Relaxed structures: GeSi2O6

In GeSi2O6, a fraction x of the Si atoms was replaced by Hf. Every composition used one cell of 9 atoms with 2 of these sites, and the atoms and the lattice relaxed.

GeHfSiO6 (P2), unstable to distortion according to a learned potential, relaxed in PBE (Quantum ESPRESSO):
{"group": "P2", "cell": {"a": 5.365, "b": 6.15, "c": 5.666, "beta": 117.26}, "sites": [["Ge", "1b", 0, 0.0116, 0.5], ["Hf", "1c", 0.5, 0.6628, 0], ["O", "2e", 0.1842, 0.8486, 0.7801], ["O", "2e", 0.2239, 0.1741, 0.4268], ["O", "2e", 0.4289, 0.4775, 0.2413], ["Si", "1d", 0.5, 0.325, 0.5]]}
